Relaxed structures: Cd2ZnTe3

Hydrostatic pressure was applied to Cd2ZnTe3. The atoms and the lattice relaxed at each pressure.

Cd2ZnTe3 (I-4m2), at 1 GPa, relaxed in PBEsol (VASP):
{"group": "I-4m2", "cell": {"a": 4.454, "c": 18.973}, "sites": [["Cd", "4e", 0, 0, 0.1625], ["Te", "2d", 0, 0.5, 0.75], ["Te", "4f", 0, 0.5, 0.0746], ["Zn", "2b", 0, 0, 0.5]]}

Cd2ZnTe3 (I-4m2), at 2 GPa, relaxed in PBEsol (VASP):
{"group": "I-4m2", "cell": {"a": 4.425, "c": 18.855}, "sites": [["Cd", "4e", 0, 0, 0.1625], ["Te", "2d", 0, 0.5, 0.75], ["Te", "4f", 0, 0.5, 0.0745], ["Zn", "2b", 0, 0, 0.5]]}

Cd2ZnTe3 (I-4m2), at 3 GPa, relaxed in PBEsol (VASP):
{"group": "I-4m2", "cell": {"a": 4.397, "c": 18.747}, "sites": [["Cd", "4e", 0, 0, 0.1624], ["Te", "2d", 0, 0.5, 0.75], ["Te", "4f", 0, 0.5, 0.0744], ["Zn", "2b", 0, 0, 0.5]]}

Cd2ZnTe3 (I-4m2), at 4 GPa, relaxed in PBEsol (VASP):
{"group": "I-4m2", "cell": {"a": 4.373, "c": 18.649}, "sites": [["Cd", "4e", 0, 0, 0.1624], ["Te", "2d", 0, 0.5, 0.75], ["Te", "4f", 0, 0.5, 0.0744], ["Zn", "2b", 0, 0, 0.5]]}
